Tetragonal Sn2CGe from first principles

Sn2CGe was modelled from Si2CGe (I-42d; itself made from SiGe by substitution) by replacing Si by Sn.

Structure relaxed by r2SCAN in the program VASP. Also run on that structure: the hybrid HSE06 (VASP).

Computing times, on virtual CPUs of a shared Intel Xeon server
Method | k-points | One run
r2SCAN (VASP) | 9×9×9 | 3.5 min on 8 CPUs
mBEEF (VASP) | 9×9×9 | 6.6 min on 4 CPUs
MS2 (VASP) | 9×9×9 | 9.6 min on 1 CPU
HSE06 (VASP) | 8×8×8 | 2.1 h on 16 CPUs
One run is the wall time to compute the 8-atom cell from scratch, at fixed geometry with those k-points, plus any analysis of its bands, orbitals and charges, which differs between methods. HSE06 (VASP) takes its exact exchange from every second k-point along each axis.

The formation energy's elemental references include diamond-cubic C. A mobility here is the drift mobility that phonons alone allow, with no impurities, defects or alloy disorder; a Hall mobility can be 0.6 to 2 times that. It is from the Boltzmann equation at the r2SCAN geometry, with bands fitted to a separate HSE06 run and spin–orbit coupling added. The phonons and couplings are PBEsol's, as the program for them takes no meta-GGA. The phonons are adjusted to match the speeds of sound and zone-centre vibrations of r2SCAN (VASP), and PBEsol's permittivity is lowered by a rule tuned to measured ones. In tests with r2SCAN the mobility was 0.7 to 1.2 times the highest measured one for the purest crystals (Si, Ge, GaAs and InP). Across 33 crystals this ratio was typically 1.3, as it was with PBEsol, and between 0.8 and 5 in four cases out of five. A change of under about 10% can be numerical.

The crystal is tetragonal (I-42d). Its primitive cell in fractional coordinates:
a, b, c = 6.756, 6.756, 6.756 Å; α, β, γ = 130.83°, 130.83°, 72.08°
C 0.75 0.25 0.5
C 0 0 0
Sn 0.6834 0.125 0.0584
Sn 0.875 0.9334 0.5584
Sn 0.0666 0.625 0.9416
Sn 0.375 0.3166 0.4416
Ge 0.5 0.5 0
Ge 0.25 0.75 0.5

Method | Band gap (eV) | Formation energy (eV/atom) | Volume per atom (Å³) | Electron mobility at 300 K (mean over directions), in cm²/(V s)
r2SCAN | 0.06 | 0.498 | 21.58 | 50116
HSE06 | 0.50 | n/a | n/a | n/a

The r2SCAN gap is so narrow that the bands may be crossed or inverted.

At 0 K, r2SCAN finds no imaginary vibration at the zone centre. In r2SCAN it is unstable against its elements.